Computed properties of Ba2SnBi2 (Immm)

The starting structure is a calculated one, made by putting other elements into a structure from the Materials Project or the Crystallography Open Database and relaxing it with the learned potential PET-OMat.

Method
r2SCAN: meta-GGA DFT (VASP), gave the structure
HSE06: hybrid DFT (VASP), at the r2SCAN geometry
PBEsol: plane-wave DFT (GPAW), relaxed for itself
RPA@r2SCAN: random-phase approximation (VASP), at the r2SCAN geometry

Computing times, on virtual CPUs of a shared Intel Xeon server
Method | k-points | One run
r2SCAN (VASP) | 9×9×9 | not given
r2SCAN (GPAW) | 9×9×9 | 13 min on 8 CPUs
PBEsol (GPAW) | 9×9×9 | 2 min on 8 CPUs
OFR2 (VASP) | 9×9×9 | not given
HSE06 (VASP) | 8×8×8 | not given
RPA@r2SCAN (VASP) | n/a | not given
One run is the wall time to compute the 5-atom cell from scratch, at fixed geometry with those k-points, plus any analysis of its bands, orbitals and charges, which differs between methods. HSE06 (VASP) takes its exact exchange from every second k-point along each axis. The RPA's time for a cell covers about twenty starts of its program, on the primitive cell and several k-meshes, which count as one run.

The RPA's numerical error is about 5 meV per atom in a crystal with a clear gap and 15 in one without, or at times three times that, so it doesn't resolve smaller differences. HSE06 tends to make a metal's bands too wide and its moments too large, so a GGA is often nearer to measurement. The density of states is a broadened average over interpolated bands, and can be 20% or more from the value at the Fermi level itself.

Structure
The crystal is orthorhombic (Immm). Its primitive cell in extended XYZ format, in Å:
5
Lattice="-2.4438 3.7823 5.1919 2.4438 -3.7823 5.1919 2.4438 3.7823 -5.1919" pbc="T T T"
Sn 2.444 0 0
Ba 0 0 2.925
Ba 0 0 7.459
Bi 0 2.197 0
Bi 0 5.368 0

Stability
At 0 K, the machine-learned potential MACE-MPA-0 finds a vibration that is very soft or unstable.

Properties
Method | Formation energy (eV/atom) | Volume per atom (Å³) | Density of states at E_F (states/eV per atom)
r2SCAN | −0.849 | 38.39 | 0.44
HSE06 | n/a | n/a | 0.36
PBEsol | −0.753 | 36.81 | 0.51
RPA@r2SCAN | −0.812 | n/a | n/a

It has no band gap in r2SCAN, and the states at the Fermi level are mainly Bi p and Sn p. It has none in HSE06 either.